Relaxed structures: Sr2Au4AgSn3

One point defect at a time was put into Sr2Au4AgSn3: Sr vacancy; Au-on-Sn antisite (4-fold site); Sr-on-Sn antisite (5-fold site). The perfect cell has 30 atoms. Its lattice was held, and the atoms relaxed.

A neutral Sr vacancy in Sr2Au4AgSn3 (P-4m2), 30-atom cell, relaxed in r2SCAN:
29
Lattice="4.7305 4.7305 0 -9.4609 4.7305 0 0 0 10.995" pbc="T T T"
Ag 0.116 0.14 0.006
Sn 2.249 2.278 0.048
Sn -2.249 2.453 0.048
Ag -0.116 4.591 0.006
Au 2.365 4.73 1.193
Au -7.019 4.653 1.522
Au -2.442 4.808 1.522
Sr -4.773 2.4 2.77
Sr -4.688 7.061 2.77
Sn 2.365 4.73 3.851
Sn -2.27 4.623 4.183
Sn -7.191 4.838 4.183
Au -2.509 2.214 5.517
Au 2.509 2.517 5.517
Au 4.582 4.594 5.5
Au -4.73 4.73 5.511
Au 0.148 4.867 5.5
Au -2.365 7.096 5.492
Sn 0 2.365 6.634
Sn -4.801 2.422 7.026
Sn -4.66 7.039 7.026
Sr -2.324 4.679 8.199
Sr -7.137 4.782 8.199
Sr 2.365 4.73 8.281
Au 0 2.365 9.333
Au 0.081 7.03 9.693
Au -4.811 7.161 9.693
Ag -4.73 4.73 10.967
Sn -2.365 7.096 10.972

A neutral Sr vacancy in Sr2Au4AgSn3 (P-4m2), 30-atom cell, relaxed in PBEsol:
29
Lattice="4.6772 4.6772 0 -9.3543 4.6772 0 0 0 10.9629" pbc="T T T"
Sn 2.214 2.23 0.054
Sn -2.214 2.447 0.054
Au 2.339 4.677 1.163
Au -6.939 4.586 1.538
Au -2.416 4.768 1.538
Sr -4.723 2.377 2.753
Sr -4.631 6.978 2.753
Sn 2.339 4.677 3.802
Sn -2.231 4.557 4.177
Sn -7.124 4.797 4.177
Au -2.475 2.17 5.501
Au 2.475 2.507 5.501
Au 4.513 4.549 5.484
Au -4.677 4.677 5.488
Au 0.164 4.805 5.484
Au -2.339 7.016 5.47
Sn 0 2.339 6.637
Sn -4.749 2.396 7.008
Sn -4.605 6.959 7.008
Sr -2.302 4.627 8.184
Sr -7.052 4.727 8.184
Sr 2.339 4.677 8.283
Au 0 2.339 9.309
Au 0.09 6.959 9.653
Au -4.767 7.072 9.653
Ag -4.677 4.677 10.946
Sn -2.339 7.016 10.928
Ag -0.127 4.554 10.959
Ag -9.228 4.801 10.959

A neutral Au-on-Sn antisite (4-fold site) in Sr2Au4AgSn3 (P-4m2), 30-atom cell, relaxed in r2SCAN:
{"group": "C222", "cell": {"a": 6.69, "b": 20.07, "c": 10.995}, "sites": [["Ag", "2a", 0, 0, 0], ["Ag", "4g", 0, 0.339, 0], ["Au", "2b", 0, 0.5, 0], ["Au", "2c", 0, 0.5, 0.5], ["Au", "2d", 0, 0, 0.5], ["Au", "4h", 0, 0.1687, 0.5], ["Au", "4h", 0, 0.3308, 0.5], ["Au", "4k", 0.25, 0.25, 0.1226], ["Au", "8l", 0.2427, 0.0836, 0.8656], ["Sn", "4g", 0, 0.1656, 0], ["Sn", "4k", 0.25, 0.25, 0.3657], ["Sn", "8l", 0.2498, 0.0841, 0.6252], ["Sr", "4k", 0.25, 0.25, 0.7489], ["Sr", "8l", 0.2434, 0.4192, 0.2485]]}

A neutral Au-on-Sn antisite (4-fold site) in Sr2Au4AgSn3 (P-4m2), 30-atom cell, relaxed in PBEsol:
{"group": "C222", "cell": {"a": 6.615, "b": 19.844, "c": 10.963}, "sites": [["Ag", "2a", 0, 0, 0], ["Ag", "4g", 0, 0.3427, 0], ["Au", "2b", 0, 0.5, 0], ["Au", "2c", 0, 0.5, 0.5], ["Au", "2d", 0, 0, 0.5], ["Au", "4h", 0, 0.1729, 0.5], ["Au", "4h", 0, 0.3267, 0.5], ["Au", "4k", 0.25, 0.25, 0.1139], ["Au", "8l", 0.2452, 0.0812, 0.861], ["Sn", "4g", 0, 0.1613, 0], ["Sn", "4k", 0.25, 0.25, 0.3565], ["Sn", "8l", 0.2495, 0.0863, 0.6215], ["Sr", "4k", 0.25, 0.25, 0.7563], ["Sr", "8l", 0.2428, 0.4202, 0.2493]]}

A neutral Sr-on-Sn antisite (5-fold site) in Sr2Au4AgSn3 (P-4m2), 30-atom cell, relaxed in r2SCAN:
30
Lattice="4.7305 4.7305 0 -9.4609 4.7305 0 0 0 10.995" pbc="T T T"
Ag -0.014 0.224 0.024
Sn -2.215 2.341 0.009
Sn 2.215 2.39 0.009
Ag 0.014 4.507 0.024
Ag -4.73 4.73 0.01
Sn -2.365 7.096 0.062
Au -2.358 4.696 1.418
Au -7.102 4.765 1.418
Au 2.365 4.73 1.475
Sr -4.729 2.387 2.564
Sr -4.732 7.074 2.564
Sr 0 2.365 2.695
Sn -6.995 4.659 4.076
Sn 2.365 4.73 4.149
Sn -2.466 4.802 4.076
Au -0.1 5.177 5.245
Au -4.63 9.015 5.245
Au -2.836 2.461 5.299
Au -6.625 7 5.299
Au -2.365 7.096 5.664
Au -4.73 4.73 5.772
Sr 0 2.365 6.277
Sn -4.63 7.087 7.219
Sn -0.1 7.104 7.219
Sr -7.064 4.747 8.404
Sr -2.397 4.714 8.404
Sr 2.365 4.73 8.401
Au 0 2.365 9.224
Au 0.061 6.982 9.849
Au -4.792 7.209 9.849

A neutral Sr-on-Sn antisite (5-fold site) in Sr2Au4AgSn3 (P-4m2), 30-atom cell, relaxed in PBEsol:
30
Lattice="4.6772 4.6772 0 -9.3543 4.6772 0 0 0 10.9629" pbc="T T T"
Ag -0.028 0.235 0.026
Sn -2.162 2.303 0.016
Sn 2.162 2.375 0.016
Ag 0.028 4.442 0.026
Sn -2.339 7.016 0.047
Au -2.328 4.644 1.398
Au -7.027 4.71 1.398
Au 2.339 4.677 1.509
Sr -4.66 2.341 2.528
Sr -4.695 7.013 2.528
Sr 0 2.339 2.707
Sn -6.89 4.583 4.031
Sn -2.464 4.771 4.031
Sn 2.339 4.677 4.165
Au -0.124 5.128 5.233
Au -4.554 8.903 5.233
Au -2.81 2.453 5.283
Au -6.545 6.901 5.283
Au -4.677 4.677 5.749
Au -2.339 7.016 5.654
Sr 0 2.339 6.265
Sn -4.583 7.003 7.214
Sn -0.094 7.028 7.214
Sr -6.991 4.703 8.398
Sr -2.363 4.651 8.398
Sr 2.339 4.677 8.382
Au 0 2.339 9.177
Au 0.08 6.891 9.824
Au -4.758 7.14 9.824
Ag -4.677 4.677 10.961
